Relaxed structures: Ti2Ir2Co2ZnIn

In Ti2Ir2Co2ZnIn, one In atom in 4 was replaced by Ge or Sn. All runs used one cell of 32 atoms, in which the atoms and the lattice relaxed.

Ti2Ir2Co2ZnIn (P-4m2), spin-polarized, relaxed in PBEsol:
{"group": "P-4m2", "cell": {"a": 4.255, "c": 6.105}, "sites": [["Co", "2g", 0, 0.5, 0.2381], ["In", "1d", 0, 0, 0.5], ["Ir", "2g", 0, 0.5, 0.7611], ["Ti", "1a", 0, 0, 0], ["Ti", "1c", 0.5, 0.5, 0.5], ["Zn", "1b", 0.5, 0.5, 0]]}

Ge substituting for In in Ti2Ir2Co2ZnIn (P-4m2), 1 in 4, spin-polarized, relaxed in PBEsol:
{"group": "I-4m2", "cell": {"a": 8.527, "c": 12.019}, "sites": [["Co", "8i", 0, 0.2431, 0.626], ["Co", "8i", 0, 0.251, 0.1321], ["Ge", "2b", 0, 0, 0.5], ["In", "2a", 0, 0, 0], ["In", "4f", 0, 0.5, 0.0007], ["Ir", "8i", 0, 0.2423, 0.3744], ["Ir", "8i", 0, 0.2505, 0.8687], ["Ti", "2c", 0, 0.5, 0.25], ["Ti", "2d", 0, 0.5, 0.75], ["Ti", "4e", 0, 0, 0.2507], ["Ti", "8g", 0.2497, 0.2497, 0.5], ["Zn", "8h", 0.2488, 0.2512, 0.25]]}

Ge substituting for In in Ti2Ir2Co2ZnIn (P-4m2), 1 in 4, spin-polarized, relaxed in r2SCAN:
{"group": "I-4m2", "cell": {"a": 8.597, "c": 12.147}, "sites": [["Co", "8i", 0, 0.2445, 0.627], ["Co", "8i", 0, 0.2509, 0.1321], ["Ge", "2b", 0, 0, 0.5], ["In", "2a", 0, 0, 0], ["In", "4f", 0, 0.5, 0.0008], ["Ir", "8i", 0, 0.242, 0.3751], ["Ir", "8i", 0, 0.2503, 0.8694], ["Ti", "2c", 0, 0.5, 0.25], ["Ti", "2d", 0, 0.5, 0.75], ["Ti", "4e", 0, 0, 0.2509], ["Ti", "8g", 0.2495, 0.2495, 0.5], ["Zn", "8h", 0.2489, 0.2511, 0.25]]}

Sn substituting for In in Ti2Ir2Co2ZnIn (P-4m2), 1 in 4, spin-polarized, relaxed in PBEsol:
{"group": "I-4m2", "cell": {"a": 8.538, "c": 12.153}, "sites": [["Co", "8i", 0, 0.2492, 0.8697], ["Co", "8i", 0, 0.2504, 0.3688], ["In", "2b", 0, 0, 0.5], ["In", "4f", 0, 0.5, 0.0001], ["Ir", "8i", 0, 0.2488, 0.1298], ["Ir", "8i", 0, 0.2501, 0.6306], ["Sn", "2a", 0, 0, 0], ["Ti", "2c", 0, 0.5, 0.25], ["Ti", "2d", 0, 0.5, 0.75], ["Ti", "4e", 0, 0, 0.2508], ["Ti", "8g", 0.2489, 0.2489, 0.5], ["Zn", "8h", 0.2499, 0.2501, 0.25]]}

Sn substituting for In in Ti2Ir2Co2ZnIn (P-4m2), 1 in 4, spin-polarized, relaxed in r2SCAN:
{"group": "I-4m2", "cell": {"a": 8.628, "c": 12.234}, "sites": [["Co", "8i", 0, 0.2497, 0.8694], ["Co", "8i", 0, 0.2505, 0.3687], ["In", "2b", 0, 0, 0.5], ["In", "4f", 0, 0.5, 0.0002], ["Ir", "8i", 0, 0.2485, 0.129], ["Ir", "8i", 0, 0.25, 0.63], ["Sn", "2a", 0, 0, 0], ["Ti", "2c", 0, 0.5, 0.25], ["Ti", "2d", 0, 0.5, 0.75], ["Ti", "4e", 0, 0, 0.2507], ["Ti", "8g", 0.249, 0.249, 0.5], ["Zn", "8h", 0.2498, 0.2502, 0.25]]}
